Cubic KNaCaSn from first principles

The starting structure is a calculated one from the Alexandria database (agm001336355).

Structure relaxed by r2SCAN in the program VASP. Also run on that structure: the hybrid HSE06 (VASP).

Computing times, on virtual CPUs of a shared Intel Xeon server
Method | k-points | One run
r2SCAN (VASP) | 8×8×8 | 1.9 min on 1 CPU
MS2 (VASP) | 8×8×8 | 5.5 min on 1 CPU
TASK (VASP) | 8×8×8 | 11 min on 1 CPU
HSE06 (VASP) | 8×8×8 | 8.7 min on 12 CPUs
B1WC (VASP) | 3×3×3 | 3 min on 1 CPU
RPA@r2SCAN (VASP) | n/a | 54 min on 16 CPUs
One run is the wall time to compute the 4-atom cell from scratch, at fixed geometry with those k-points, plus any analysis of its bands, orbitals and charges, which differs between methods. HSE06 (VASP) takes its exact exchange from every second k-point along each axis. Semilocal runs correct the energies, forces and stresses of B1WC (VASP) for a coarse k-mesh, and a single run's time leaves them out. The RPA's time for a cell covers about twenty starts of its program, on the primitive cell and several k-meshes, which count as one run.

A mobility here is the drift mobility that phonons alone allow, with no impurities, defects or alloy disorder; a Hall mobility can be 0.6 to 2 times that. It is from the Boltzmann equation at the r2SCAN geometry, with bands fitted to a separate HSE06 run and spin–orbit coupling added. The phonons and couplings are PBEsol's, as the program for them takes no meta-GGA. The phonons are adjusted to match the speeds of sound and zone-centre vibrations of r2SCAN (VASP), and PBEsol's permittivity is lowered by a rule tuned to measured ones. In tests with r2SCAN the mobility was 0.7 to 1.2 times the highest measured one for the purest crystals (Si, Ge, GaAs and InP). Across 33 crystals this ratio was typically 1.3, as it was with PBEsol, and between 0.8 and 5 in four cases out of five. A change of under about 10% can be numerical.

{"space_group": "F-43m (No. 216)", "abc_angstrom": [7.889, 7.889, 7.889], "angles": [90, 90, 90], "sites": [["Na", "4c", 0.25, 0.25, 0.25], ["K", "4a", 0, 0, 0], ["Ca", "4d", 0.25, 0.25, 0.75], ["Sn", "4b", 0, 0, 0.5]]}

Band gap (eV): r2SCAN gives 1.04, HSE06 gives 1.13
Formation energy (eV/atom): r2SCAN gives −0.364
Volume per atom (Å³): r2SCAN gives 30.68
Electron mobility at 300 K (mean over directions), in cm²/(V s): r2SCAN gives 171

In r2SCAN the gap is indirect; the valence edge is mainly Sn p and Ca d. TASK in the program VASP disagrees on the band gap, giving 1.87 eV. All-electron LDA in the program FLEUR disagrees on the band gap, giving 0.63 eV.

At 0 K, r2SCAN finds no imaginary vibration at the zone centre. The RPA's numerical error is about 5 meV per atom in a crystal with a clear gap and 15 in one without, or at times three times that, so it doesn't resolve smaller differences. In RPA@r2SCAN (VASP), at the r2SCAN geometry, this crystal's formation energy from the elements is −0.324 eV/atom.